Relaxed structures: CdTe

Films of CdTe with (10-10) faces were cut to different thicknesses. Each has the bulk's composition, and bare surfaces. The in-plane lattice was held at the bulk's, and all atoms relaxed.

The (10-10) surface of CdTe (P63mc), 4.0 Å film, relaxed in PBE (GPAW):
4
Lattice="4.6581 0 0 0 7.64 0 0 0 14.3497" pbc="T T F"
Te 2.329 4.955 6.14
Cd 0 3.64 6.991
Cd 2.329 7.46 7.358
Te 0 1.135 8.21

The (10-10) surface of CdTe (P63mc), 8.1 Å film, relaxed in PBE (GPAW):
8
Lattice="4.6581 0 0 0 7.64 0 0 0 18.3987" pbc="T T F"
Te 2.329 4.753 6.228
Cd 2.329 7.303 7.221
Cd 0 4.05 7.686
Te 0 1.084 7.937
Te 0 4.904 10.462
Cd 0 0.23 10.712
Cd 2.329 3.483 11.177
Te 2.329 0.933 12.171
